Gd2RuMnO6 (Fm-3m)

Gd2RuMnO6 was built from La2TiVO6 (Fm-3m; itself made from LaTiO3 by substitution) by replacing V by Mn, then replacing Ti by Ru, then replacing La by Gd.

Method
We optimised the atoms and lattice with plane-wave LDA in our DFT code, keeping the symmetry. For comparison we relaxed it with the machine-learned potential CHGNet 0.3.0.

Computing times, on virtual CPUs of a shared Intel Xeon (Granite Rapids) server
Method | k-points | One run
LDA (our DFT code) | 7×7×7 | 71 s on 1 CPU
TPSS (VASP) | 7×7×7 | not given
HSE03 (our DFT code) | 4×4×4 | 93 s on 6 CPUs
CHGNet 0.3.0 | n/a | under 1 s on 1 CPU
One run is the wall time to compute the 10-atom cell from scratch, at fixed geometry with those k-points, plus any analysis of its bands, orbitals and charges, which differs between methods.

A machine-learned potential finds that this structure, once disturbed, distorts and gains at least 254 meV per atom. The formation energy's elemental references include antiferromagnetic fcc Mn. LDA: Without U the 4f levels lie too near the Fermi level. Bulk Gd2RuMnO6 was computed with parallel spins. At its relaxed geometry under LDA, the lower of two antiparallel starts ends within 15 meV per magnetic atom, so the true order is left open.

Structure
The crystal is cubic (Fm-3m). Its primitive cell in extended XYZ format, in Å:
10
Lattice="0 3.7797 3.7797 3.7797 0 3.7797 3.7797 3.7797 0" pbc="T T T"
O 1.942 3.78 3.78
O 3.78 1.942 3.78
O 3.78 3.78 1.942
O 5.617 3.78 3.78
O 3.78 5.617 3.78
O 3.78 3.78 5.617
Ru 0 0 0
Mn 3.78 3.78 3.78
Gd 1.89 1.89 1.89
Gd 5.67 5.67 5.67

Properties
Property | LDA | CHGNet 0.3.0
Formation energy (eV/atom) | −2.466 | n/a
Spin moment per atom (μB) | 1.77 | n/a
Volume per atom (Å³) | 10.80 | 12.40
Highest phonon at Γ (cm⁻¹) | 829 | 634

It has no band gap in LDA, and the states at the Fermi level are mainly Gd f.

Stability
At 0 K, LDA finds it unstable, with imaginary vibration at the zone centre (down to 297i cm⁻¹).